VMoCl4 (P2/m)

This crystal was derived from TiMoCl4 (P2/m; itself made from TiCl2 by substitution) by replacing Ti by V.

The geometry is from rev-vdW-DF2 (VASP, 500 eV cutoff) under symmetry constraints.

Computing times, on virtual CPUs of a shared server
Method | k-points | One run
rev-vdW-DF2 (VASP) | 7×12×6 | 2.7 min on 8 CPUs
One run is the wall time to compute the 6-atom cell from scratch, at fixed geometry with those k-points, plus any analysis of its bands, orbitals and charges, which differs between methods.

A machine-learned potential finds that this structure, once disturbed, distorts and gains at least 68 meV per atom. rev-vdW-DF2 often misses the gap of magnetic compounds like this one. Bulk VMoCl4 was computed with parallel spins. At its relaxed geometry under rev-vdW-DF2, one antiparallel start ends within 15 meV per magnetic atom, so the true order is left open.

Monoclinic, P2/m (No. 10), with a = 5.549 Å, b = 3.304 Å, c = 6.256 Å, β = 91.4°
Cl 2n (0.173, 1/2, 0.258), 2m (0.663, 0, 0.249)
V 1e (1/2, 1/2, 0)
Mo 1a (0, 0, 0)

Property | rev-vdW-DF2

Local-orbital LDA in the program CP2K has no result, as it didn't converge within the allowed steps.